Relaxed structures: Zn2In2O5

In Zn2In2O5, one O atom in 20 (site 5 of 5) was replaced by N, P or Se. All runs used one cell of 36 atoms, in which the atoms and the lattice relaxed.

Zn2In2O5 (R3m), relaxed in r2SCAN (our DFT code):
{"group": "R3m", "cell": {"a": 3.433, "c": 34.104}, "sites": [["In", "3a", 0, 0, 0.4134], ["In", "3a", 0, 0, 0.5796], ["O", "3a", 0, 0, 0.0807], ["O", "3a", 0, 0, 0.2167], ["O", "3a", 0, 0, 0.3497], ["O", "3a", 0, 0, 0.4775], ["O", "3a", 0, 0, 0.9431], ["Zn", "3a", 0, 0, 0.0002], ["Zn", "3a", 0, 0, 0.1594]]}

Zn2In2O5 (R3m), relaxed in vdW-DF3-opt2 (Quantum ESPRESSO):
{"group": "R3m", "cell": {"a": 3.447, "c": 34.225}, "sites": [["In", "3a", 0, 0, 0.4204], ["In", "3a", 0, 0, 0.5866], ["O", "3a", 0, 0, 0.0568], ["O", "3a", 0, 0, 0.5224], ["O", "3a", 0, 0, 0.6505], ["O", "3a", 0, 0, 0.7833], ["O", "3a", 0, 0, 0.9192], ["Zn", "3a", 0, 0, 0.8406], ["Zn", "3a", 0, 0, 0.9998]]}

Zn2In2O5 (R3m), relaxed in r2SCAN+rVV10 (our DFT code):
{"group": "R3m", "cell": {"a": 3.425, "c": 33.963}, "sites": [["In", "3a", 0, 0, 0.4204], ["In", "3a", 0, 0, 0.5866], ["O", "3a", 0, 0, 0.0569], ["O", "3a", 0, 0, 0.5225], ["O", "3a", 0, 0, 0.6504], ["O", "3a", 0, 0, 0.7833], ["O", "3a", 0, 0, 0.9192], ["Zn", "3a", 0, 0, 0.8406], ["Zn", "3a", 0, 0, 0.9997]]}

Zn2In2O5 (R3m), relaxed in HISS (our DFT code):
{"group": "R3m", "cell": {"a": 3.402, "c": 34.084}, "sites": [["In", "3a", 0, 0, 0.4134], ["In", "3a", 0, 0, 0.5796], ["O", "3a", 0, 0, 0.0806], ["O", "3a", 0, 0, 0.217], ["O", "3a", 0, 0, 0.35], ["O", "3a", 0, 0, 0.4771], ["O", "3a", 0, 0, 0.9429], ["Zn", "3a", 0, 0, 0.1598], ["Zn", "3a", 0, 0, 0]]}

N substituting for O (site 5 of 5) in Zn2In2O5 (R3m), 1 in 20, spin-polarized, relaxed in r2SCAN (our DFT code):
{"group": "R3m", "cell": {"a": 6.879, "c": 34.071}, "sites": [["In", "3a", 0, 0, 0.4127], ["In", "3a", 0, 0, 0.5792], ["In", "9b", 0.0002, 0.5001, 0.5812], ["In", "9b", 0.1673, 0.3346, 0.7471], ["N", "3a", 0, 0, 0.9441], ["O", "3a", 0, 0, 0.0715], ["O", "3a", 0, 0, 0.2183], ["O", "3a", 0, 0, 0.3494], ["O", "3a", 0, 0, 0.4771], ["O", "9b", 0.0044, 0.5022, 0.3495], ["O", "9b", 0.1668, 0.3335, 0.5494], ["O", "9b", 0.1669, 0.3338, 0.415], ["O", "9b", 0.1684, 0.3369, 0.2764], ["O", "9b", 0.1699, 0.3397, 0.8104], ["Zn", "3a", 0, 0, 0.0035], ["Zn", "3a", 0, 0, 0.1617], ["Zn", "9b", 0.0017, 0.5009, 0.1593], ["Zn", "9b", 0.1676, 0.3351, 0.3331]]}

N substituting for O (site 5 of 5) in Zn2In2O5 (R3m), 1 in 20, spin-polarized, relaxed in PBEsol (our DFT code):
{"group": "R3m", "cell": {"a": 6.867, "c": 34.081}, "sites": [["In", "3a", 0, 0, 0.4122], ["In", "3a", 0, 0, 0.578], ["In", "9b", 0.0027, 0.5013, 0.5799], ["In", "9b", 0.1674, 0.3349, 0.7471], ["N", "3a", 0, 0, 0.945], ["O", "3a", 0, 0, 0.0692], ["O", "3a", 0, 0, 0.2182], ["O", "3a", 0, 0, 0.3494], ["O", "3a", 0, 0, 0.4777], ["O", "9b", 0.0003, 0.5001, 0.0859], ["O", "9b", 0.0004, 0.5002, 0.2156], ["O", "9b", 0.0127, 0.5064, 0.3502], ["O", "9b", 0.1678, 0.3357, 0.276], ["O", "9b", 0.1713, 0.3425, 0.8108], ["Zn", "3a", 0, 0, 0.0018], ["Zn", "3a", 0, 0, 0.1613], ["Zn", "9b", 0.0031, 0.5015, 0.158], ["Zn", "9b", 0.1692, 0.3384, 0.3328]]}

N substituting for O (site 5 of 5) in Zn2In2O5 (R3m), 1 in 20, spin-polarized, relaxed in r2SCAN+rVV10 (our DFT code):
{"group": "R3m", "cell": {"a": 6.861, "c": 33.94}, "sites": [["In", "3a", 0, 0, 0.4127], ["In", "3a", 0, 0, 0.5791], ["In", "9b", 0.0005, 0.5002, 0.5812], ["In", "9b", 0.1674, 0.3348, 0.7472], ["N", "3a", 0, 0, 0.9443], ["O", "3a", 0, 0, 0.0709], ["O", "3a", 0, 0, 0.2184], ["O", "3a", 0, 0, 0.3494], ["O", "3a", 0, 0, 0.4771], ["O", "9b", 0.0051, 0.5025, 0.3494], ["O", "9b", 0.1669, 0.3338, 0.5494], ["O", "9b", 0.1669, 0.3339, 0.4153], ["O", "9b", 0.1686, 0.3371, 0.2764], ["O", "9b", 0.1701, 0.3402, 0.8104], ["Zn", "3a", 0, 0, 0.0035], ["Zn", "3a", 0, 0, 0.1617], ["Zn", "9b", 0.0017, 0.5009, 0.1591], ["Zn", "9b", 0.1677, 0.3353, 0.3331]]}

N substituting for O (site 5 of 5) in Zn2In2O5 (R3m), 1 in 20, spin-polarized, relaxed in HSE06 (our DFT code):
{"group": "R3m", "cell": {"a": 6.874, "c": 34.242}, "sites": [["In", "3a", 0, 0, 0.4128], ["In", "3a", 0, 0, 0.5795], ["In", "9b", 0.1668, 0.3336, 0.7472], ["In", "9b", 0.1674, 0.3349, 0.9143], ["N", "3a", 0, 0, 0.9428], ["O", "3a", 0, 0, 0.075], ["O", "3a", 0, 0, 0.2179], ["O", "3a", 0, 0, 0.3497], ["O", "3a", 0, 0, 0.4766], ["O", "9b", 0.0008, 0.5004, 0.2165], ["O", "9b", 0.0015, 0.5007, 0.3498], ["O", "9b", 0.1668, 0.3337, 0.4137], ["O", "9b", 0.1679, 0.3358, 0.2764], ["O", "9b", 0.1685, 0.337, 0.8101], ["Zn", "3a", 0, 0, 0.0038], ["Zn", "3a", 0, 0, 0.1611], ["Zn", "9b", 0.0014, 0.5007, 0.1597], ["Zn", "9b", 0.167, 0.334, 0.3332]]}

N substituting for O (site 5 of 5) in Zn2In2O5 (R3m), 1 in 20, spin-polarized, relaxed in HISS (our DFT code):
{"group": "R3m", "cell": {"a": 6.822, "c": 34.11}, "sites": [["In", "3a", 0, 0, 0.4206], ["In", "3a", 0, 0, 0.5871], ["In", "9b", 0.0021, 0.501, 0.4193], ["In", "9b", 0.1667, 0.3335, 0.9195], ["N", "3a", 0, 0, 0.0576], ["O", "3a", 0, 0, 0.5235], ["O", "3a", 0, 0, 0.6503], ["O", "3a", 0, 0, 0.7823], ["O", "3a", 0, 0, 0.9236], ["O", "9b", 0.0003, 0.5001, 0.9198], ["O", "9b", 0.0022, 0.5011, 0.057], ["O", "9b", 0.0028, 0.5014, 0.5232], ["O", "9b", 0.1667, 0.3333, 0.9835], ["O", "9b", 0.1672, 0.3344, 0.1168], ["Zn", "3a", 0, 0, 0.8391], ["Zn", "3a", 0, 0, 0.996], ["Zn", "9b", 0.0005, 0.5003, 0.0003], ["Zn", "9b", 0.1673, 0.3347, 0.1734]]}

P substituting for O (site 5 of 5) in Zn2In2O5 (R3m), 1 in 20, spin-polarized, relaxed in r2SCAN (our DFT code):
{"group": "R3m", "cell": {"a": 6.912, "c": 34.756}, "sites": [["In", "3a", 0, 0, 0.4228], ["In", "3a", 0, 0, 0.5894], ["In", "9b", 0.0099, 0.5049, 0.4241], ["In", "9b", 0.169, 0.3379, 0.9182], ["O", "3a", 0, 0, 0.5236], ["O", "3a", 0, 0, 0.651], ["O", "3a", 0, 0, 0.7849], ["O", "3a", 0, 0, 0.9272], ["O", "9b", 0.0023, 0.5011, 0.0586], ["O", "9b", 0.0088, 0.5044, 0.5228], ["O", "9b", 0.1688, 0.3375, 0.2463], ["O", "9b", 0.169, 0.338, 0.1196], ["O", "9b", 0.178, 0.3561, 0.9801], ["P", "3a", 0, 0, 0.0491], ["Zn", "3a", 0, 0, 0.8416], ["Zn", "3a", 0, 0, 0.9861], ["Zn", "9b", 0.0071, 0.5036, 0.0019], ["Zn", "9b", 0.1711, 0.3421, 0.1761]]}

P substituting for O (site 5 of 5) in Zn2In2O5 (R3m), 1 in 20, spin-polarized, relaxed in PBEsol (our DFT code):
{"group": "R3m", "cell": {"a": 6.912, "c": 34.675}, "sites": [["In", "3a", 0, 0, 0.4229], ["In", "3a", 0, 0, 0.5896], ["In", "9b", 0.0099, 0.5049, 0.424], ["In", "9b", 0.169, 0.3379, 0.9182], ["O", "3a", 0, 0, 0.5235], ["O", "3a", 0, 0, 0.6512], ["O", "3a", 0, 0, 0.7849], ["O", "3a", 0, 0, 0.9277], ["O", "9b", 0.0024, 0.5012, 0.0585], ["O", "9b", 0.0091, 0.5046, 0.5227], ["O", "9b", 0.1688, 0.3377, 0.1196], ["O", "9b", 0.1689, 0.3377, 0.2456], ["O", "9b", 0.178, 0.356, 0.9803], ["P", "3a", 0, 0, 0.0494], ["Zn", "3a", 0, 0, 0.8416], ["Zn", "3a", 0, 0, 0.9863], ["Zn", "9b", 0.0073, 0.5037, 0.002], ["Zn", "9b", 0.1712, 0.3424, 0.1762]]}

P substituting for O (site 5 of 5) in Zn2In2O5 (R3m), 1 in 20, spin-polarized, relaxed in r2SCAN+rVV10 (our DFT code):
{"group": "R3m", "cell": {"a": 6.891, "c": 34.649}, "sites": [["In", "3a", 0, 0, 0.4103], ["In", "3a", 0, 0, 0.5772], ["In", "9b", 0.0047, 0.5023, 0.4152], ["In", "9b", 0.1715, 0.343, 0.9091], ["O", "3a", 0, 0, 0.0729], ["O", "3a", 0, 0, 0.215], ["O", "3a", 0, 0, 0.3488], ["O", "3a", 0, 0, 0.4764], ["O", "9b", 0.0045, 0.5023, 0.0874], ["O", "9b", 0.0045, 0.5023, 0.2137], ["O", "9b", 0.0231, 0.5115, 0.3533], ["O", "9b", 0.1677, 0.3355, 0.2747], ["O", "9b", 0.1709, 0.3419, 0.8107], ["P", "3a", 0, 0, 0.951], ["Zn", "3a", 0, 0, 0.014], ["Zn", "3a", 0, 0, 0.1584], ["Zn", "9b", 0.0088, 0.5044, 0.1572], ["Zn", "9b", 0.1703, 0.3405, 0.3313]]}

Se substituting for O (site 5 of 5) in Zn2In2O5 (R3m), 1 in 20, relaxed in r2SCAN (our DFT code):
{"group": "R3m", "cell": {"a": 6.918, "c": 34.835}, "sites": [["In", "3a", 0, 0, 0.4103], ["In", "3a", 0, 0, 0.5774], ["In", "9b", 0.0061, 0.503, 0.4154], ["In", "9b", 0.1732, 0.3463, 0.9085], ["O", "3a", 0, 0, 0.0748], ["O", "3a", 0, 0, 0.214], ["O", "3a", 0, 0, 0.3487], ["O", "3a", 0, 0, 0.4764], ["O", "9b", 0.0025, 0.5013, 0.214], ["O", "9b", 0.005, 0.5025, 0.0869], ["O", "9b", 0.0208, 0.5104, 0.3535], ["O", "9b", 0.167, 0.334, 0.2743], ["O", "9b", 0.1703, 0.3406, 0.8106], ["Se", "3a", 0, 0, 0.9514], ["Zn", "3a", 0, 0, 0.0163], ["Zn", "3a", 0, 0, 0.1576], ["Zn", "9b", 0.0092, 0.5046, 0.1575], ["Zn", "9b", 0.1701, 0.3401, 0.3309]]}

Se substituting for O (site 5 of 5) in Zn2In2O5 (R3m), 1 in 20, relaxed in PBEsol (our DFT code):
{"group": "R3m", "cell": {"a": 6.917, "c": 34.768}, "sites": [["In", "3a", 0, 0, 0.41], ["In", "3a", 0, 0, 0.5773], ["In", "9b", 0.0062, 0.5031, 0.4153], ["In", "9b", 0.1731, 0.3462, 0.9085], ["O", "3a", 0, 0, 0.0743], ["O", "3a", 0, 0, 0.214], ["O", "3a", 0, 0, 0.3485], ["O", "3a", 0, 0, 0.4765], ["O", "9b", 0.0022, 0.5011, 0.2139], ["O", "9b", 0.0054, 0.5027, 0.0876], ["O", "9b", 0.0211, 0.5106, 0.3533], ["O", "9b", 0.1671, 0.3342, 0.2743], ["O", "9b", 0.1705, 0.3409, 0.8107], ["Se", "3a", 0, 0, 0.9514], ["Zn", "3a", 0, 0, 0.0162], ["Zn", "3a", 0, 0, 0.1575], ["Zn", "9b", 0.0095, 0.5048, 0.1574], ["Zn", "9b", 0.1702, 0.3404, 0.3309]]}

Se substituting for O (site 5 of 5) in Zn2In2O5 (R3m), 1 in 20, relaxed in vdW-DF3-opt2 (Quantum ESPRESSO):
{"group": "R3m", "cell": {"a": 6.943, "c": 34.954}, "sites": [["In", "3a", 0, 0, 0.4097], ["In", "3a", 0, 0, 0.5774], ["In", "9b", 0.0061, 0.503, 0.4154], ["In", "9b", 0.173, 0.346, 0.9086], ["O", "3a", 0, 0, 0.0741], ["O", "3a", 0, 0, 0.214], ["O", "3a", 0, 0, 0.3483], ["O", "3a", 0, 0, 0.4766], ["O", "9b", 0.0022, 0.5011, 0.214], ["O", "9b", 0.0055, 0.5028, 0.0875], ["O", "9b", 0.0212, 0.5106, 0.3533], ["O", "9b", 0.1671, 0.3341, 0.2744], ["O", "9b", 0.1705, 0.3409, 0.8107], ["Se", "3a", 0, 0, 0.9513], ["Zn", "3a", 0, 0, 0.016], ["Zn", "3a", 0, 0, 0.1576], ["Zn", "9b", 0.0098, 0.5049, 0.1576], ["Zn", "9b", 0.1704, 0.3407, 0.3308]]}

Se substituting for O (site 5 of 5) in Zn2In2O5 (R3m), 1 in 20, relaxed in r2SCAN+rVV10 (our DFT code):
{"group": "R3m", "cell": {"a": 6.897, "c": 34.722}, "sites": [["In", "3a", 0, 0, 0.41], ["In", "3a", 0, 0, 0.5774], ["In", "9b", 0.0062, 0.5031, 0.4154], ["In", "9b", 0.1731, 0.3461, 0.9084], ["O", "3a", 0, 0, 0.0749], ["O", "3a", 0, 0, 0.2139], ["O", "3a", 0, 0, 0.3485], ["O", "3a", 0, 0, 0.4764], ["O", "9b", 0.0024, 0.5012, 0.2139], ["O", "9b", 0.0053, 0.5027, 0.0872], ["O", "9b", 0.0212, 0.5106, 0.3535], ["O", "9b", 0.167, 0.334, 0.2742], ["O", "9b", 0.1702, 0.3404, 0.8108], ["Se", "3a", 0, 0, 0.9515], ["Zn", "3a", 0, 0, 0.0164], ["Zn", "3a", 0, 0, 0.1575], ["Zn", "9b", 0.0093, 0.5046, 0.1574], ["Zn", "9b", 0.1701, 0.3403, 0.3308]]}

Se substituting for O (site 5 of 5) in Zn2In2O5 (R3m), 1 in 20, relaxed in HSE06 (our DFT code):
{"group": "R3m", "cell": {"a": 6.914, "c": 34.942}, "sites": [["In", "3a", 0, 0, 0.4107], ["In", "3a", 0, 0, 0.5776], ["In", "9b", 0.0058, 0.5029, 0.4152], ["In", "9b", 0.1734, 0.3468, 0.9088], ["O", "3a", 0, 0, 0.0753], ["O", "3a", 0, 0, 0.2142], ["O", "3a", 0, 0, 0.3493], ["O", "3a", 0, 0, 0.4761], ["O", "9b", 0.003, 0.5015, 0.2142], ["O", "9b", 0.0043, 0.5021, 0.0858], ["O", "9b", 0.0189, 0.5094, 0.3536], ["O", "9b", 0.167, 0.3341, 0.2743], ["O", "9b", 0.17, 0.3399, 0.8102], ["Se", "3a", 0, 0, 0.9511], ["Zn", "3a", 0, 0, 0.0162], ["Zn", "3a", 0, 0, 0.1577], ["Zn", "9b", 0.0086, 0.5043, 0.1579], ["Zn", "9b", 0.1694, 0.3388, 0.3312]]}

Se substituting for O (site 5 of 5) in Zn2In2O5 (R3m), 1 in 20, relaxed in HISS (our DFT code):
{"group": "R3m", "cell": {"a": 6.86, "c": 34.787}, "sites": [["In", "3a", 0, 0, 0.4106], ["In", "3a", 0, 0, 0.5778], ["In", "9b", 0.0056, 0.5028, 0.4152], ["In", "9b", 0.1733, 0.3466, 0.9089], ["O", "3a", 0, 0, 0.0755], ["O", "3a", 0, 0, 0.2143], ["O", "3a", 0, 0, 0.3492], ["O", "3a", 0, 0, 0.476], ["O", "9b", 0.0033, 0.5017, 0.2143], ["O", "9b", 0.0042, 0.5021, 0.0852], ["O", "9b", 0.0186, 0.5093, 0.3537], ["O", "9b", 0.1671, 0.3342, 0.2743], ["O", "9b", 0.1698, 0.3395, 0.8102], ["Se", "3a", 0, 0, 0.951], ["Zn", "3a", 0, 0, 0.0161], ["Zn", "3a", 0, 0, 0.1579], ["Zn", "9b", 0.0084, 0.5042, 0.1581], ["Zn", "9b", 0.1694, 0.3388, 0.3311]]}
